Relaxed structures: TiMo2

Films of TiMo2 with (010) faces were cut to different thicknesses. Each has the bulk's composition, and bare surfaces. Indices refer to the conventional cell of the ordered crystal (Fmmm). On the cubic axes of the simpler crystal in which Ti and Mo aren't told apart, (010) is of the type {110}. The in-plane lattice was held at the bulk's, and all atoms relaxed.

TiMo2 (Fmmm), relaxed in PBE (Quantum ESPRESSO):
{"group": "Fmmm", "cell": {"a": 3.15, "b": 4.569, "c": 13.259}, "sites": [["Mo", "8i", 0, 0, 0.1685], ["Ti", "4b", 0, 0, 0.5]]}

The (010) surface of TiMo2 (Fmmm), 4.6 Å film, relaxed in PBE (Quantum ESPRESSO):
6
Lattice="6.8137 0.0003 0 -0.7282 3.0645 0 0 0 15.2848" pbc="T T F"
Ti 0 0 6.477
Mo 4.344 1.032 6.673
Mo 1.741 2.033 6.673
Mo 2.105 0.5 8.611
Mo 3.98 2.564 8.611
Ti -0.364 1.532 8.808

The (010) surface of TiMo2 (Fmmm), 6.9 Å film, relaxed in PBE (Quantum ESPRESSO):
9
Lattice="6.8137 0.0003 0 -0.7282 3.0645 0 0 0 17.5696" pbc="T T F"
Ti 0 0 6.491
Mo 4.259 1.012 6.603
Mo 1.826 2.053 6.603
Mo 2.16 0.513 8.785
Ti -0.364 1.532 8.785
Mo 3.926 2.552 8.785
Mo 4.259 1.012 10.967
Mo 1.826 2.053 10.967
Ti 0 0 11.079

The (010) surface of TiMo2 (Fmmm), 9.1 Å film, relaxed in PBE (Quantum ESPRESSO):
12
Lattice="6.8137 0.0003 0 -0.7282 3.0645 0 0 0 19.8544" pbc="T T F"
Ti 0 0 6.495
Mo 4.256 1.011 6.626
Mo 1.83 2.054 6.626
Mo 2.163 0.514 8.792
Ti -0.364 1.532 8.758
Mo 3.922 2.551 8.792
Ti 0 0 11.097
Mo 4.286 1.019 11.063
Mo 1.799 2.046 11.063
Mo 2.194 0.521 13.228
Mo 3.892 2.544 13.228
Ti -0.364 1.532 13.359

The (010) surface of TiMo2 (Fmmm), 11.4 Å film, relaxed in PBE (Quantum ESPRESSO):
15
Lattice="6.8137 0.0003 0 -0.7282 3.0645 0 0 0 22.1392" pbc="T T F"
Ti 0 0 6.484
Mo 4.258 1.012 6.63
Mo 1.827 2.053 6.63
Mo 2.162 0.514 8.801
Ti -0.364 1.532 8.753
Mo 3.923 2.551 8.801
Ti 0 0 11.07
Mo 4.281 1.017 11.07
Mo 1.804 2.047 11.07
Mo 2.162 0.514 13.339
Mo 3.923 2.551 13.339
Ti -0.364 1.532 13.386
Mo 4.258 1.012 15.509
Mo 1.827 2.053 15.509
Ti 0 0 15.655
